Crystal record: Hf2ZrS4Se2 (P-3m1)

This crystal was built from Hf2SnS4Se2 (P-3m1; itself made from HfS2 by substitution) by replacing Sn by Zr.

r2SCAN+D3(BJ): meta-GGA DFT (VASP), gave the structure
HSE06+D3(BJ): hybrid DFT (VASP), at the r2SCAN+D3(BJ) geometry
rev-vdW-DF2: plane-wave DFT (VASP), relaxed for itself

Computing times, on virtual CPUs of a shared Intel Xeon server
Method | k-points | One run
r2SCAN+D3(BJ) (VASP) | 10×10×2 | not given
r2SCAN+D3(BJ) (GPAW) | 10×10×2 | 3.8 min on 6 CPUs
rev-vdW-DF2 (VASP) | 10×10×2 | not given
TASK (GPAW) | 10×10×2 | 5.6 min on 2 CPUs
MGGAC (VASP) | 10×10×2 | not given
revPBE0 (VASP) | 6×6×1 | not given
HSE06+D3(BJ) (VASP) | 10×10×2 | not given
One run is the wall time to compute the 9-atom cell from scratch, at fixed geometry with those k-points, plus any analysis of its bands, orbitals and charges, which differs between methods. HSE06+D3(BJ) (VASP) takes its exact exchange from every second k-point along each axis.

The formation energy's elemental references include the S8 molecule.

Trigonal, P-3m1 (No. 164), with a = 3.673 Å, c = 17.917 Å
S 2d (2/3, 1/3, 0.0839), 2d (1/3, 2/3, 0.2413)
Se 2d (2/3, 1/3, 0.4098)
Zr 1b (0, 0, 1/2)
Hf 2c (0, 0, 0.1626)

Hf has 6 S at 2.55 Å; Zr has 6 Se at 2.67 Å.

Band gap (eV): r2SCAN+D3(BJ) gives 0.42, HSE06+D3(BJ) gives 0.80, rev-vdW-DF2 gives 0.00
Formation energy (eV/atom): r2SCAN+D3(BJ) gives −1.779, rev-vdW-DF2 gives −1.600
Volume per atom (Å³): r2SCAN+D3(BJ) gives 23.25, rev-vdW-DF2 gives 22.97
Harmonic-mean electron mass (m_e): r2SCAN+D3(BJ) gives 0.479
Harmonic-mean hole mass (m_e): r2SCAN+D3(BJ) gives 0.27

In r2SCAN+D3(BJ) the gap is indirect; the valence edge is mainly Se p; the conduction edge is mainly Zr d. revPBE0 typically makes a semiconductor's gap 0.6 eV too wide. The hybrid revPBE0 in the program VASP disagrees on the band gap, giving 1.41 eV.

At 0 K, the machine-learned potential SevenNet-0+D3(BJ) finds no imaginary vibration in a supercell of 36 atoms.